Relaxed structures: CrAs2

Superlattices of CrAs2 and MoAs2 were built with (0001) interfaces. Each has n planes of Cr and then n of Mo, and n was varied. Each stands free: its atoms and lattice relaxed, so the two kinds of layer share one in-plane lattice. The two pure crystals are given unstrained, in the same structure.

CrMoAs4 (P-6m2), 1 + 1 superlattice, relaxed in PBEsol (VASP):
{"group": "P-6m2", "cell": {"a": 3.372, "c": 10.791}, "sites": [["As", "2i", "2/3", "1/3", 0.1448], ["As", "2i", "2/3", "1/3", 0.3695], ["Cr", "1d", "1/3", "2/3", 0.5], ["Mo", "1a", 0, 0, 0]]}

CrMoAs4 (P-6m2), 1 + 1 superlattice, relaxed in LDA (Quantum ESPRESSO):
{"group": "P-6m2", "cell": {"a": 3.35, "c": 10.734}, "sites": [["As", "2i", "2/3", "1/3", 0.1449], ["As", "2i", "2/3", "1/3", 0.3696], ["Cr", "1d", "1/3", "2/3", 0.5], ["Mo", "1a", 0, 0, 0]]}

CrMoAs4 (P-3m1), 2 + 2 superlattice, relaxed in PBEsol (VASP):
{"group": "P-3m1", "cell": {"a": 3.357, "c": 21.71}, "sites": [["As", "2c", 0, 0, 0.0557], ["As", "2c", 0, 0, 0.201], ["As", "2c", 0, 0, 0.3133], ["As", "2c", 0, 0, 0.4437], ["Cr", "2d", "1/3", "2/3", 0.3782], ["Mo", "2d", "1/3", "2/3", 0.8718]]}

CrMoAs4 (P-3m1), 2 + 2 superlattice, relaxed in LDA (Quantum ESPRESSO):
{"group": "P-3m1", "cell": {"a": 3.335, "c": 21.595}, "sites": [["As", "2c", 0, 0, 0.0557], ["As", "2c", 0, 0, 0.2012], ["As", "2c", 0, 0, 0.3134], ["As", "2c", 0, 0, 0.4437], ["Cr", "2d", "1/3", "2/3", 0.3783], ["Mo", "2d", "1/3", "2/3", 0.8717]]}

MoAs2 (P63/mmc), relaxed in r2SCAN (VASP):
{"group": "P6_3/mmc", "cell": {"a": 3.492, "c": 10.864}, "sites": [["As", "4e", 0, 0, 0.1111], ["Mo", "2c", "1/3", "2/3", 0.25]]}

MoAs2 (P63/mmc), relaxed in PBEsol (VASP):
{"group": "P6_3/mmc", "cell": {"a": 3.436, "c": 10.951}, "sites": [["As", "4e", 0, 0, 0.1105], ["Mo", "2c", "1/3", "2/3", 0.25]]}

MoAs2 (P63/mmc), relaxed in LDA (Quantum ESPRESSO):
{"group": "P6_3/mmc", "cell": {"a": 3.416, "c": 10.894}, "sites": [["As", "4e", 0, 0, 0.1104], ["Mo", "2c", "1/3", "2/3", 0.25]]}
